Tetragonal Hg6STe5 from first principles

This crystal was modelled from Zn6STe5 (P-4m2; itself made from ZnTe by substitution) by replacing Zn by Hg.

r2SCAN: meta-GGA DFT (VASP), gave the structure
PBEsol: plane-wave DFT (Quantum ESPRESSO), relaxed for itself
PET-MAD-S 1.6: machine-learned potential, relaxed for itself

Computing times, on virtual CPUs of a shared AMD EPYC server
Method | k-points | One run
r2SCAN (VASP) | 6×6×2 | not given
r2SCAN (GPAW) | 6×6×2 | 15 min on 8 CPUs
PBEsol (Quantum ESPRESSO) | 6×6×2 | not given
PET-MAD-S 1.6 | n/a | under 1 s on 1 CPU
One run is the wall time to compute the 12-atom cell from scratch, at fixed geometry with those k-points, plus any analysis of its bands, orbitals and charges, which differs between methods.

The formation energy's elemental references include the S8 molecule.

data_Hg6STe5
_symmetry_space_group_name_H-M 'P-4m2'
_symmetry_Int_Tables_number 115
_cell_length_a 4.592
_cell_length_b 4.592
_cell_length_c 19.285
_cell_angle_alpha 90
_cell_angle_beta 90
_cell_angle_gamma 90
loop_
_atom_site_label
_atom_site_fract_x
_atom_site_fract_y
_atom_site_fract_z
S1 0.5 0.5 0.5
Hg1 0.5 0 0.2603
Hg2 0 0.5 0.0868
Hg3 0 0.5 0.4321
Te1 0.5 0.5 0.1734
Te2 0 0 0
Te3 0 0 0.3464

Formation energy (eV/atom): r2SCAN gives −0.180, PBEsol gives −0.117, PET-MAD-S 1.6 gives −0.201
Volume per atom (Å³): r2SCAN gives 33.88, PBEsol gives 33.09, PET-MAD-S 1.6 gives 33.84
Bulk modulus (GPa): PET-MAD-S 1.6 gives 41

It has no band gap in r2SCAN.

At 0 K, PET-MAD-S 1.6 finds no imaginary vibration in a supercell of 48 atoms.